Relaxed structures: Y4PS3

In Y4PS3, every S atom was replaced by Se or Te. Each began in the structure of Y4PS3, and the atoms and the lattice relaxed within its symmetry.

Y4PSe3 (Pm-3m), held on the lattice of Y4PS3, relaxed in PBE (VASP):
{"group": "Pm-3m", "cell": {"a": 5.561}, "sites": [["P", "1a", 0, 0, 0], ["Se", "3c", 0, 0.5, 0.5], ["Y", "1b", 0.5, 0.5, 0.5], ["Y", "3d", 0, 0, 0.5]]}
